Relaxed structures: NbTi3O8

Biaxial strain was applied to NbTi3O8 in the (010) plane. Positive strain is tensile. Indices refer to the conventional cell of the ordered crystal (P2/m). On the tetragonal axes of the simpler crystal in which Ti and Nb aren't told apart, (010) is of the type {001}. The atoms and the rest of the lattice relaxed, so that the only stress is the imposed one.

NbTi3O8 (P2/m), relaxed in vdW-DF-cx (SIESTA):
{"group": "P2/m", "cell": {"a": 4.658, "b": 2.971, "c": 9.329, "beta": 90.53}, "sites": [["Nb", "1b", 0, 0.5, 0], ["O", "2m", 0.1917, 0, 0.4025], ["O", "2m", 0.2114, 0, 0.8971], ["O", "2n", 0.2993, 0.5, 0.1553], ["O", "2n", 0.3082, 0.5, 0.6491], ["Ti", "1f", 0, 0.5, 0.5], ["Ti", "2m", 0.4954, 0, 0.2596]]}

NbTi3O8 (P2/m), -1% biaxial strain in the (010) plane, relaxed in r2SCAN (VASP):
{"group": "P2/m", "cell": {"a": 4.619, "b": 2.998, "c": 9.243, "beta": 90.52}, "sites": [["Nb", "1b", 0, 0.5, 0], ["O", "2m", 0.1923, 0, 0.4026], ["O", "2m", 0.2095, 0, 0.8976], ["O", "2n", 0.3, 0.5, 0.155], ["O", "2n", 0.3077, 0.5, 0.6495], ["Ti", "1f", 0, 0.5, 0.5], ["Ti", "2m", 0.4962, 0, 0.2595]]}

NbTi3O8 (P2/m), -1% biaxial strain in the (010) plane, relaxed in PBE (VASP):
{"group": "P2/m", "cell": {"a": 4.658, "b": 3.007, "c": 9.325, "beta": 90.57}, "sites": [["Nb", "1b", 0, 0.5, 0], ["O", "2m", 0.1929, 0, 0.4027], ["O", "2m", 0.2074, 0, 0.8984], ["O", "2n", 0.3001, 0.5, 0.1546], ["O", "2n", 0.3077, 0.5, 0.6501], ["Ti", "1f", 0, 0.5, 0.5], ["Ti", "2m", 0.4951, 0, 0.2598]]}

NbTi3O8 (P2/m), -1% biaxial strain in the (010) plane, relaxed in vdW-DF-cx (SIESTA):
{"group": "P2/m", "cell": {"a": 4.612, "b": 2.995, "c": 9.235, "beta": 90.53}, "sites": [["Nb", "1b", 0, 0.5, 0], ["O", "2m", 0.1923, 0, 0.4026], ["O", "2m", 0.2108, 0, 0.8975], ["O", "2n", 0.3004, 0.5, 0.1556], ["O", "2n", 0.3071, 0.5, 0.6492], ["Ti", "1f", 0, 0.5, 0.5], ["Ti", "2m", 0.4962, 0, 0.26]]}

NbTi3O8 (P2/m), +1% biaxial strain in the (010) plane, relaxed in r2SCAN (VASP):
{"group": "P2/m", "cell": {"a": 4.712, "b": 2.955, "c": 9.43, "beta": 90.52}, "sites": [["Nb", "1b", 0, 0.5, 0], ["O", "2m", 0.1908, 0, 0.4027], ["O", "2m", 0.2104, 0, 0.8972], ["O", "2n", 0.2979, 0.5, 0.1545], ["O", "2n", 0.3102, 0.5, 0.6496], ["Ti", "1f", 0, 0.5, 0.5], ["Ti", "2m", 0.4947, 0, 0.2587]]}

NbTi3O8 (P2/m), +1% biaxial strain in the (010) plane, relaxed in PBE (VASP):
{"group": "P2/m", "cell": {"a": 4.752, "b": 2.964, "c": 9.513, "beta": 90.57}, "sites": [["Nb", "1b", 0, 0.5, 0], ["O", "2m", 0.1911, 0, 0.403], ["O", "2m", 0.2084, 0, 0.8983], ["O", "2n", 0.2977, 0.5, 0.1543], ["O", "2n", 0.3107, 0.5, 0.6504], ["Ti", "1f", 0, 0.5, 0.5], ["Ti", "2m", 0.4934, 0, 0.259]]}

NbTi3O8 (P2/m), +1% biaxial strain in the (010) plane, relaxed in vdW-DF-cx (SIESTA):
{"group": "P2/m", "cell": {"a": 4.705, "b": 2.949, "c": 9.422, "beta": 90.53}, "sites": [["Nb", "1b", 0, 0.5, 0], ["O", "2m", 0.1909, 0, 0.4026], ["O", "2m", 0.2119, 0, 0.8968], ["O", "2n", 0.2983, 0.5, 0.155], ["O", "2n", 0.3096, 0.5, 0.6491], ["Ti", "1f", 0, 0.5, 0.5], ["Ti", "2m", 0.4949, 0, 0.2591]]}

NbTi3O8 (P2/m), +2% biaxial strain in the (010) plane, relaxed in r2SCAN (VASP):
{"group": "P2/m", "cell": {"a": 4.759, "b": 2.936, "c": 9.523, "beta": 90.52}, "sites": [["Nb", "1b", 0, 0.5, 0], ["O", "2m", 0.1899, 0, 0.4029], ["O", "2m", 0.211, 0, 0.8973], ["O", "2n", 0.2967, 0.5, 0.1544], ["O", "2n", 0.3117, 0.5, 0.65], ["Ti", "1f", 0, 0.5, 0.5], ["Ti", "2m", 0.4941, 0, 0.2582]]}

NbTi3O8 (P2/m), +2% biaxial strain in the (010) plane, relaxed in PBE (VASP):
{"group": "P2/m", "cell": {"a": 4.799, "b": 2.947, "c": 9.607, "beta": 90.57}, "sites": [["Nb", "1b", 0, 0.5, 0], ["O", "2m", 0.1899, 0, 0.4033], ["O", "2m", 0.2081, 0, 0.8984], ["O", "2n", 0.297, 0.5, 0.1541], ["O", "2n", 0.3126, 0.5, 0.6508], ["Ti", "1f", 0, 0.5, 0.5], ["Ti", "2m", 0.4924, 0, 0.2586]]}

NbTi3O8 (P2/m), +2% biaxial strain in the (010) plane, relaxed in vdW-DF-cx (SIESTA):
{"group": "P2/m", "cell": {"a": 4.751, "b": 2.929, "c": 9.515, "beta": 90.53}, "sites": [["Nb", "1b", 0, 0.5, 0], ["O", "2m", 0.1899, 0, 0.4028], ["O", "2m", 0.2123, 0, 0.8966], ["O", "2n", 0.2973, 0.5, 0.1549], ["O", "2n", 0.3112, 0.5, 0.6494], ["Ti", "1f", 0, 0.5, 0.5], ["Ti", "2m", 0.4944, 0, 0.2585]]}

NbTi3O8 (P2/m), +2% biaxial strain in the (010) plane, other dimensions held, relaxed in r2SCAN (VASP):
{"group": "P2/m", "cell": {"a": 4.759, "b": 2.975, "c": 9.523, "beta": 90.52}, "sites": [["Nb", "1b", 0, 0.5, 0], ["O", "2m", 0.19, 0, 0.4034], ["O", "2m", 0.2079, 0, 0.8984], ["O", "2n", 0.298, 0.5, 0.1545], ["O", "2n", 0.3122, 0.5, 0.6508], ["Ti", "1f", 0, 0.5, 0.5], ["Ti", "2m", 0.4937, 0, 0.2586]]}

NbTi3O8 (P2/m), +2% biaxial strain in the (010) plane, other dimensions held, relaxed in PBE (VASP):
{"group": "P2/m", "cell": {"a": 4.799, "b": 2.985, "c": 9.607, "beta": 90.57}, "sites": [["Nb", "1b", 0, 0.5, 0], ["O", "2m", 0.1905, 0, 0.4035], ["O", "2m", 0.2048, 0, 0.9], ["O", "2n", 0.298, 0.5, 0.1544], ["O", "2n", 0.3127, 0.5, 0.6515], ["Ti", "1f", 0, 0.5, 0.5], ["Ti", "2m", 0.4911, 0, 0.2595]]}

NbTi3O8 (P2/m), +2% biaxial strain in the (010) plane, other dimensions held, relaxed in vdW-DF-cx (SIESTA):
{"group": "P2/m", "cell": {"a": 4.751, "b": 2.97, "c": 9.515, "beta": 90.53}, "sites": [["Nb", "1b", 0, 0.5, 0], ["O", "2m", 0.1903, 0, 0.4032], ["O", "2m", 0.2091, 0, 0.8979], ["O", "2n", 0.2987, 0.5, 0.155], ["O", "2n", 0.3113, 0.5, 0.6502], ["Ti", "1f", 0, 0.5, 0.5], ["Ti", "2m", 0.4938, 0, 0.2591]]}
